Relaxed structures: La2Ge2Te

In La2Ge2Te, every Te atom was replaced by S or Se. Each began in the structure of La2Ge2Te, and the atoms and the lattice relaxed within its symmetry.

La2Ge2Te (R-3m), relaxed in r2SCAN (our DFT code):
{"group": "R-3m", "cell": {"a": 4.436, "c": 24.924}, "sites": [["Ge", "6c", 0, 0, 0.1717], ["La", "6c", 0, 0, 0.4181], ["Te", "3a", 0, 0, 0]]}

La2Ge2Te (R-3m), relaxed in GAM (VASP):
{"group": "R-3m", "cell": {"a": 4.54, "c": 24.767}, "sites": [["Ge", "6c", 0, 0, 0.1727], ["La", "6c", 0, 0, 0.4193], ["Te", "3a", 0, 0, 0]]}

La2Ge2Te (R-3m), relaxed in LDA (GPAW):
{"group": "R-3m", "cell": {"a": 4.343, "c": 24.22}, "sites": [["Ge", "6c", 0, 0, 0.172], ["La", "6c", 0, 0, 0.4168], ["Te", "3a", 0, 0, 0]]}

La2Ge2Te (R-3m), relaxed in r2SCAN+SOC (our DFT code):
{"group": "R-3m", "cell": {"a": 4.436, "c": 24.919}, "sites": [["Ge", "6c", 0, 0, 0.1716], ["La", "6c", 0, 0, 0.4181], ["Te", "3a", 0, 0, 0]]}

La2Ge2S (R-3m), relaxed in PBEsol (our DFT code):
{"group": "R-3m", "cell": {"a": 4.264, "c": 22.673}, "sites": [["Ge", "6c", 0, 0, 0.1735], ["La", "6c", 0, 0, 0.4077], ["S", "3a", 0, 0, 0]]}

La2Ge2S (R-3m), relaxed in GAM (VASP):
{"group": "R-3m", "cell": {"a": 4.389, "c": 23.024}, "sites": [["Ge", "6c", 0, 0, 0.1735], ["La", "6c", 0, 0, 0.4104], ["S", "3a", 0, 0, 0]]}

La2Ge2S (R-3m), relaxed in LDA (GPAW):
{"group": "R-3m", "cell": {"a": 4.232, "c": 22.501}, "sites": [["Ge", "6c", 0, 0, 0.1738], ["La", "6c", 0, 0, 0.4075], ["S", "3a", 0, 0, 0]]}

La2Ge2S (R-3m), relaxed in r2SCAN+SOC (our DFT code):
{"group": "R-3m", "cell": {"a": 4.306, "c": 23.193}, "sites": [["Ge", "6c", 0, 0, 0.1729], ["La", "6c", 0, 0, 0.4093], ["S", "3a", 0, 0, 0]]}

La2Ge2S (R-3m), relaxed in HSE06 (our DFT code):
{"group": "R-3m", "cell": {"a": 4.3, "c": 23.067}, "sites": [["Ge", "6c", 0, 0, 0.1722], ["La", "6c", 0, 0, 0.4092], ["S", "3a", 0, 0, 0]]}

La2Ge2Se (R-3m), relaxed in PBEsol (our DFT code):
{"group": "R-3m", "cell": {"a": 4.311, "c": 23.282}, "sites": [["Ge", "6c", 0, 0, 0.1727], ["La", "6c", 0, 0, 0.4115], ["Se", "3a", 0, 0, 0]]}

La2Ge2Se (R-3m), relaxed in GAM (VASP):
{"group": "R-3m", "cell": {"a": 4.453, "c": 23.694}, "sites": [["Ge", "6c", 0, 0, 0.1731], ["La", "6c", 0, 0, 0.4143], ["Se", "3a", 0, 0, 0]]}

La2Ge2Se (R-3m), relaxed in LDA (GPAW):
{"group": "R-3m", "cell": {"a": 4.277, "c": 23.1}, "sites": [["Ge", "6c", 0, 0, 0.173], ["La", "6c", 0, 0, 0.4113], ["Se", "3a", 0, 0, 0]]}

La2Ge2Se (R-3m), relaxed in r2SCAN+SOC (our DFT code):
{"group": "R-3m", "cell": {"a": 4.356, "c": 23.804}, "sites": [["Ge", "6c", 0, 0, 0.1723], ["La", "6c", 0, 0, 0.4128], ["Se", "3a", 0, 0, 0]]}

La2Ge2Se (R-3m), relaxed in HSE06 (our DFT code):
{"group": "R-3m", "cell": {"a": 4.347, "c": 23.671}, "sites": [["Ge", "6c", 0, 0, 0.1719], ["La", "6c", 0, 0, 0.4126], ["Se", "3a", 0, 0, 0]]}

La2Ge2Se (R-3m), held on the lattice of La2Ge2Te, relaxed in r2SCAN (our DFT code):
{"group": "R-3m", "cell": {"a": 4.436, "c": 24.923}, "sites": [["Ge", "6c", 0, 0, 0.1719], ["La", "6c", 0, 0, 0.4145], ["Se", "3a", 0, 0, 0]]}

La2Ge2Se (R-3m), held on the lattice of La2Ge2Te, relaxed in PBEsol (our DFT code):
{"group": "R-3m", "cell": {"a": 4.379, "c": 24.436}, "sites": [["Ge", "6c", 0, 0, 0.1722], ["La", "6c", 0, 0, 0.4132], ["Se", "3a", 0, 0, 0]]}

La2Ge2Se (R-3m), held on the lattice of La2Ge2Te, relaxed in GAM (VASP):
{"group": "R-3m", "cell": {"a": 4.546, "c": 24.729}, "sites": [["Ge", "6c", 0, 0, 0.1731], ["La", "6c", 0, 0, 0.4159], ["Se", "3a", 0, 0, 0]]}

La2Ge2Se (R-3m), held on the lattice of La2Ge2Te, relaxed in LDA (GPAW):
{"group": "R-3m", "cell": {"a": 4.343, "c": 24.221}, "sites": [["Ge", "6c", 0, 0, 0.1726], ["La", "6c", 0, 0, 0.4128], ["Se", "3a", 0, 0, 0]]}

La2Ge2Se (R-3m), held on the lattice of La2Ge2Te, relaxed in r2SCAN+SOC (our DFT code):
{"group": "R-3m", "cell": {"a": 4.436, "c": 24.917}, "sites": [["Ge", "6c", 0, 0, 0.1719], ["La", "6c", 0, 0, 0.4146], ["Se", "3a", 0, 0, 0]]}

La2Ge2Se (R-3m), held on the lattice of La2Ge2Te, relaxed in HSE06 (our DFT code):
{"group": "R-3m", "cell": {"a": 4.418, "c": 24.781}, "sites": [["Ge", "6c", 0, 0, 0.1715], ["La", "6c", 0, 0, 0.4143], ["Se", "3a", 0, 0, 0]]}
